Relaxed structures: MgCd3S2Se2

In MgCd3S2Se2, every Mg atom was replaced by Be, Zn, Sn or Hg. Each began in the structure of MgCd3S2Se2, and the atoms and the lattice relaxed within its symmetry.

MgCd3S2Se2 (R3m), relaxed in vdW-DF3-opt1 (Quantum ESPRESSO):
{"group": "R3m", "cell": {"a": 3.885, "c": 38.133}, "sites": [["Cd", "3a", 0, 0, 0.2488], ["Cd", "3a", 0, 0, 0.7517], ["Cd", "3a", 0, 0, 0.9969], ["Mg", "3a", 0, 0, 0.5036], ["S", "3a", 0, 0, 0.6223], ["S", "3a", 0, 0, 0.8737], ["Se", "3a", 0, 0, 0.129], ["Se", "3a", 0, 0, 0.374]]}

MgCd3S2Se2 (R3m), relaxed in r2SCAN+rVV10 (our DFT code):
{"group": "R3m", "cell": {"a": 3.883, "c": 38.089}, "sites": [["Cd", "3a", 0, 0, 0.2488], ["Cd", "3a", 0, 0, 0.7515], ["Cd", "3a", 0, 0, 0.997], ["Mg", "3a", 0, 0, 0.5034], ["S", "3a", 0, 0, 0.6225], ["S", "3a", 0, 0, 0.8739], ["Se", "3a", 0, 0, 0.1289], ["Se", "3a", 0, 0, 0.374]]}

MgCd3S2Se2 (R3m), relaxed in HISS (our DFT code):
{"group": "R3m", "cell": {"a": 3.887, "c": 38.121}, "sites": [["Cd", "3a", 0, 0, 0.0029], ["Cd", "3a", 0, 0, 0.2484], ["Cd", "3a", 0, 0, 0.7512], ["Mg", "3a", 0, 0, 0.4966], ["S", "3a", 0, 0, 0.1261], ["S", "3a", 0, 0, 0.3776], ["Se", "3a", 0, 0, 0.626], ["Se", "3a", 0, 0, 0.8713]]}

MgCd3S2Se2 (R3m), relaxed in WC (SIESTA):
{"group": "R3m", "cell": {"a": 3.875, "c": 37.884}, "sites": [["Cd", "3a", 0, 0, 0.0034], ["Cd", "3a", 0, 0, 0.2488], ["Cd", "3a", 0, 0, 0.7511], ["Mg", "3a", 0, 0, 0.4964], ["S", "3a", 0, 0, 0.1252], ["S", "3a", 0, 0, 0.3774], ["Se", "3a", 0, 0, 0.6261], ["Se", "3a", 0, 0, 0.8716]]}

BeCd3S2Se2 (R3m), unstable to distortion according to a learned potential, relaxed in r2SCAN (our DFT code):
{"group": "R3m", "cell": {"a": 3.786, "c": 37.913}, "sites": [["Be", "3a", 0, 0, 0.5018], ["Cd", "3a", 0, 0, 0.2453], ["Cd", "3a", 0, 0, 0.754], ["Cd", "3a", 0, 0, 0.9964], ["S", "3a", 0, 0, 0.6216], ["S", "3a", 0, 0, 0.8694], ["Se", "3a", 0, 0, 0.1355], ["Se", "3a", 0, 0, 0.3759]]}

BeCd3S2Se2 (R3m), unstable to distortion according to a learned potential, relaxed in PBEsol (our DFT code):
{"group": "R3m", "cell": {"a": 3.738, "c": 37.656}, "sites": [["Be", "3a", 0, 0, 0.4973], ["Cd", "3a", 0, 0, 0.0038], ["Cd", "3a", 0, 0, 0.2453], ["Cd", "3a", 0, 0, 0.7548], ["S", "3a", 0, 0, 0.1314], ["S", "3a", 0, 0, 0.3789], ["Se", "3a", 0, 0, 0.6242], ["Se", "3a", 0, 0, 0.8643]]}

BeCd3S2Se2 (R3m), unstable to distortion according to a learned potential, relaxed in r2SCAN+rVV10 (our DFT code):
{"group": "R3m", "cell": {"a": 3.768, "c": 37.768}, "sites": [["Be", "3a", 0, 0, 0.4979], ["Cd", "3a", 0, 0, 0.0035], ["Cd", "3a", 0, 0, 0.2459], ["Cd", "3a", 0, 0, 0.7546], ["S", "3a", 0, 0, 0.1308], ["S", "3a", 0, 0, 0.3785], ["Se", "3a", 0, 0, 0.6241], ["Se", "3a", 0, 0, 0.8647]]}

BeCd3S2Se2 (R3m), unstable to distortion according to a learned potential, relaxed in HSE06 (our DFT code):
{"group": "R3m", "cell": {"a": 3.778, "c": 37.899}, "sites": [["Be", "3a", 0, 0, 0.4982], ["Cd", "3a", 0, 0, 0.0037], ["Cd", "3a", 0, 0, 0.2458], ["Cd", "3a", 0, 0, 0.755], ["S", "3a", 0, 0, 0.1309], ["S", "3a", 0, 0, 0.3785], ["Se", "3a", 0, 0, 0.6239], ["Se", "3a", 0, 0, 0.864]]}

BeCd3S2Se2 (R3m), unstable to distortion according to a learned potential, relaxed in HISS (our DFT code):
{"group": "R3m", "cell": {"a": 3.771, "c": 37.754}, "sites": [["Be", "3a", 0, 0, 0.5016], ["Cd", "3a", 0, 0, 0.245], ["Cd", "3a", 0, 0, 0.7539], ["Cd", "3a", 0, 0, 0.9962], ["S", "3a", 0, 0, 0.6218], ["S", "3a", 0, 0, 0.8696], ["Se", "3a", 0, 0, 0.1357], ["Se", "3a", 0, 0, 0.3761]]}

ZnCd3S2Se2 (R3m), unstable to distortion according to a learned potential, relaxed in r2SCAN (our DFT code):
{"group": "R3m", "cell": {"a": 3.866, "c": 38.111}, "sites": [["Cd", "3a", 0, 0, 0.0033], ["Cd", "3a", 0, 0, 0.2477], ["Cd", "3a", 0, 0, 0.7525], ["S", "3a", 0, 0, 0.1275], ["S", "3a", 0, 0, 0.3777], ["Se", "3a", 0, 0, 0.6253], ["Se", "3a", 0, 0, 0.8688], ["Zn", "3a", 0, 0, 0.4971]]}

ZnCd3S2Se2 (R3m), unstable to distortion according to a learned potential, relaxed in PBEsol (our DFT code):
{"group": "R3m", "cell": {"a": 3.821, "c": 37.849}, "sites": [["Cd", "3a", 0, 0, 0.2475], ["Cd", "3a", 0, 0, 0.7526], ["Cd", "3a", 0, 0, 0.9964], ["S", "3a", 0, 0, 0.6221], ["S", "3a", 0, 0, 0.8723], ["Se", "3a", 0, 0, 0.1312], ["Se", "3a", 0, 0, 0.3746], ["Zn", "3a", 0, 0, 0.5035]]}

ZnCd3S2Se2 (R3m), unstable to distortion according to a learned potential, relaxed in r2SCAN+rVV10 (our DFT code):
{"group": "R3m", "cell": {"a": 3.847, "c": 37.94}, "sites": [["Cd", "3a", 0, 0, 0.2475], ["Cd", "3a", 0, 0, 0.7524], ["Cd", "3a", 0, 0, 0.9967], ["S", "3a", 0, 0, 0.6222], ["S", "3a", 0, 0, 0.8724], ["Se", "3a", 0, 0, 0.1311], ["Se", "3a", 0, 0, 0.3747], ["Zn", "3a", 0, 0, 0.503]]}

ZnCd3S2Se2 (R3m), unstable to distortion according to a learned potential, relaxed in HSE06 (our DFT code):
{"group": "R3m", "cell": {"a": 3.87, "c": 38.111}, "sites": [["Cd", "3a", 0, 0, 0.2476], ["Cd", "3a", 0, 0, 0.7522], ["Cd", "3a", 0, 0, 0.9967], ["S", "3a", 0, 0, 0.6223], ["S", "3a", 0, 0, 0.8727], ["Se", "3a", 0, 0, 0.1311], ["Se", "3a", 0, 0, 0.3747], ["Zn", "3a", 0, 0, 0.5029]]}

ZnCd3S2Se2 (R3m), unstable to distortion according to a learned potential, relaxed in HISS (our DFT code):
{"group": "R3m", "cell": {"a": 3.856, "c": 37.968}, "sites": [["Cd", "3a", 0, 0, 0.2475], ["Cd", "3a", 0, 0, 0.7521], ["Cd", "3a", 0, 0, 0.9967], ["S", "3a", 0, 0, 0.6224], ["S", "3a", 0, 0, 0.8727], ["Se", "3a", 0, 0, 0.131], ["Se", "3a", 0, 0, 0.3747], ["Zn", "3a", 0, 0, 0.5028]]}

SnCd3S2Se2 (R3m), relaxed in PBEsol (our DFT code):
{"group": "R3m", "cell": {"a": 3.963, "c": 38.639}, "sites": [["Cd", "3a", 0, 0, 0.0035], ["Cd", "3a", 0, 0, 0.253], ["Cd", "3a", 0, 0, 0.7477], ["S", "3a", 0, 0, 0.1194], ["S", "3a", 0, 0, 0.3756], ["Se", "3a", 0, 0, 0.6272], ["Se", "3a", 0, 0, 0.8769], ["Sn", "3a", 0, 0, 0.4967]]}

SnCd3S2Se2 (R3m), relaxed in r2SCAN+rVV10 (our DFT code):
{"group": "R3m", "cell": {"a": 3.984, "c": 38.917}, "sites": [["Cd", "3a", 0, 0, 0.2523], ["Cd", "3a", 0, 0, 0.7471], ["Cd", "3a", 0, 0, 0.9966], ["S", "3a", 0, 0, 0.6246], ["S", "3a", 0, 0, 0.8807], ["Se", "3a", 0, 0, 0.1229], ["Se", "3a", 0, 0, 0.3726], ["Sn", "3a", 0, 0, 0.5031]]}

SnCd3S2Se2 (R3m), relaxed in HSE06 (our DFT code):
{"group": "R3m", "cell": {"a": 4.006, "c": 39.122}, "sites": [["Cd", "3a", 0, 0, 0.0035], ["Cd", "3a", 0, 0, 0.2529], ["Cd", "3a", 0, 0, 0.748], ["S", "3a", 0, 0, 0.1191], ["S", "3a", 0, 0, 0.3752], ["Se", "3a", 0, 0, 0.6273], ["Se", "3a", 0, 0, 0.8771], ["Sn", "3a", 0, 0, 0.4969]]}

SnCd3S2Se2 (R3m), relaxed in HISS (our DFT code):
{"group": "R3m", "cell": {"a": 3.992, "c": 39.017}, "sites": [["Cd", "3a", 0, 0, 0.0036], ["Cd", "3a", 0, 0, 0.253], ["Cd", "3a", 0, 0, 0.748], ["S", "3a", 0, 0, 0.1189], ["S", "3a", 0, 0, 0.375], ["Se", "3a", 0, 0, 0.6272], ["Se", "3a", 0, 0, 0.8771], ["Sn", "3a", 0, 0, 0.4971]]}

HgCd3S2Se2 (R3m), unstable to distortion according to a learned potential, relaxed in r2SCAN (our DFT code):
{"group": "R3m", "cell": {"a": 3.948, "c": 38.804}, "sites": [["Cd", "3a", 0, 0, 0.0035], ["Cd", "3a", 0, 0, 0.2507], ["Cd", "3a", 0, 0, 0.7498], ["Hg", "3a", 0, 0, 0.4969], ["S", "3a", 0, 0, 0.1219], ["S", "3a", 0, 0, 0.3761], ["Se", "3a", 0, 0, 0.6267], ["Se", "3a", 0, 0, 0.8743]]}

HgCd3S2Se2 (R3m), unstable to distortion according to a learned potential, relaxed in PBEsol (our DFT code):
{"group": "R3m", "cell": {"a": 3.9, "c": 38.506}, "sites": [["Cd", "3a", 0, 0, 0.2502], ["Cd", "3a", 0, 0, 0.7494], ["Cd", "3a", 0, 0, 0.9962], ["Hg", "3a", 0, 0, 0.5034], ["S", "3a", 0, 0, 0.6238], ["S", "3a", 0, 0, 0.878], ["Se", "3a", 0, 0, 0.1258], ["Se", "3a", 0, 0, 0.3732]]}

HgCd3S2Se2 (R3m), unstable to distortion according to a learned potential, relaxed in vdW-DF3-opt1 (Quantum ESPRESSO):
{"group": "R3m", "cell": {"a": 3.927, "c": 38.783}, "sites": [["Cd", "3a", 0, 0, 0.2502], ["Cd", "3a", 0, 0, 0.7493], ["Cd", "3a", 0, 0, 0.9962], ["Hg", "3a", 0, 0, 0.5034], ["S", "3a", 0, 0, 0.6239], ["S", "3a", 0, 0, 0.8783], ["Se", "3a", 0, 0, 0.1255], ["Se", "3a", 0, 0, 0.3732]]}

HgCd3S2Se2 (R3m), unstable to distortion according to a learned potential, relaxed in r2SCAN+rVV10 (our DFT code):
{"group": "R3m", "cell": {"a": 3.927, "c": 38.594}, "sites": [["Cd", "3a", 0, 0, 0.2502], ["Cd", "3a", 0, 0, 0.7493], ["Cd", "3a", 0, 0, 0.9965], ["Hg", "3a", 0, 0, 0.5031], ["S", "3a", 0, 0, 0.6239], ["S", "3a", 0, 0, 0.878], ["Se", "3a", 0, 0, 0.1257], ["Se", "3a", 0, 0, 0.3733]]}

HgCd3S2Se2 (R3m), unstable to distortion according to a learned potential, relaxed in HSE06 (our DFT code):
{"group": "R3m", "cell": {"a": 3.949, "c": 38.725}, "sites": [["Cd", "3a", 0, 0, 0.0035], ["Cd", "3a", 0, 0, 0.2507], ["Cd", "3a", 0, 0, 0.7499], ["Hg", "3a", 0, 0, 0.4971], ["S", "3a", 0, 0, 0.1222], ["S", "3a", 0, 0, 0.3761], ["Se", "3a", 0, 0, 0.6266], ["Se", "3a", 0, 0, 0.8739]]}

HgCd3S2Se2 (R3m), unstable to distortion according to a learned potential, relaxed in HISS (our DFT code):
{"group": "R3m", "cell": {"a": 3.935, "c": 38.552}, "sites": [["Cd", "3a", 0, 0, 0.0034], ["Cd", "3a", 0, 0, 0.2507], ["Cd", "3a", 0, 0, 0.75], ["Hg", "3a", 0, 0, 0.4972], ["S", "3a", 0, 0, 0.1223], ["S", "3a", 0, 0, 0.3761], ["Se", "3a", 0, 0, 0.6265], ["Se", "3a", 0, 0, 0.8738]]}

HgCd3S2Se2 (R3m), unstable to distortion according to a learned potential, relaxed in WC (SIESTA):
{"group": "R3m", "cell": {"a": 3.895, "c": 38.341}, "sites": [["Cd", "3a", 0, 0, 0.0039], ["Cd", "3a", 0, 0, 0.2505], ["Cd", "3a", 0, 0, 0.7499], ["Hg", "3a", 0, 0, 0.4963], ["S", "3a", 0, 0, 0.1224], ["S", "3a", 0, 0, 0.3764], ["Se", "3a", 0, 0, 0.6268], ["Se", "3a", 0, 0, 0.8738]]}
